Sr2Ag2AsBi (P3m1)

Sr2Ag2AsBi was derived from Sr2Ag2PBi (P3m1) by replacing P by As.

How was it computed?
We optimised the atoms and lattice with plane-wave PBEsol in VASP, keeping the symmetry. We then ran the hybrid HSE06 (VASP) on the result. For comparison we relaxed it with the machine-learned potential PET-MAD-S 1.6 and OFR2 (VASP).

Computing times, on virtual CPUs of a shared AMD EPYC server
Method | k-points | One run
PBEsol (VASP) | 9×9×4 | 2.4 min on 1 CPU
r2SCAN (VASP) | 9×9×4 | 3.7 min on 2 CPUs
OFR2 (VASP) | 9×9×4 | 2.8 min on 2 CPUs
HSE06 (VASP) | 8×8×4 | 15 min on 16 CPUs
PET-MAD-S 1.6 | n/a | under 1 s on 1 CPU
One run is the wall time to compute the 6-atom cell from scratch, at fixed geometry with those k-points, plus any analysis of its bands, orbitals and charges, which differs between methods. HSE06 (VASP) takes its exact exchange from every second k-point along each axis.

Optical values are for the mean permittivity over polarisations, from direct transitions, broadened by 0.1 eV or more, and lack excitons, local fields and phonons. They have a k-mesh of their own (14×14×6), which can leave them a few per cent off. In tests on known crystals, the index and extinction at 193 nm were typically 0.1 off, and at times 0.6. HSE06 tends to make a metal's bands too wide and its moments too large, so a GGA is often nearer to measurement. OFR2 is an orbital-free form of r2SCAN, made for metals, which takes the density's Laplacian in place of the kinetic energy density. The density of states is a broadened average over interpolated bands, and can be 20% or more from the value at the Fermi level itself.

Where are the atoms?
The crystal is trigonal (P3m1). Its primitive cell in extended XYZ format, in Å:
6
Lattice="4.6873 0 0 -2.3436 4.0593 0 0 0 8.3887" pbc="T T T"
As 2.344 1.353 2.052
Sr 0 0 8.369
Sr 0 0 3.968
Ag 0 2.706 1.917
Ag 2.344 1.353 5.981
Bi 0 2.706 6.289

What does the calculation predict?
Property | Method and value
Formation energy (eV/atom) | PBEsol gives −0.675, PET-MAD-S 1.6 gives −0.792, OFR2 gives −0.725
Volume per atom (Å³) | PBEsol gives 26.60, PET-MAD-S 1.6 gives 27.53, OFR2 gives 26.79
Reflectance at 589 nm (%) | PBEsol gives 57.5, OFR2 gives 51.0
Refractive index at 589 nm | PBEsol gives 5.06, OFR2 gives 5.11
Extinction coefficient at 193 nm | PBEsol gives 1.86, OFR2 gives 1.82
Density of states within 0.4 eV of E_F (states/eV per atom) | PBEsol gives 0.13, HSE06 gives 0.02, OFR2 gives 0.08

It has no band gap in PBEsol. It has none in HSE06 either.

What is known of its stability?
At 0 K, PET-MAD-S 1.6 finds a vibration that is very soft or unstable. r2SCAN in the program VASP relaxes the crystal into a higher symmetry, or very nearly so.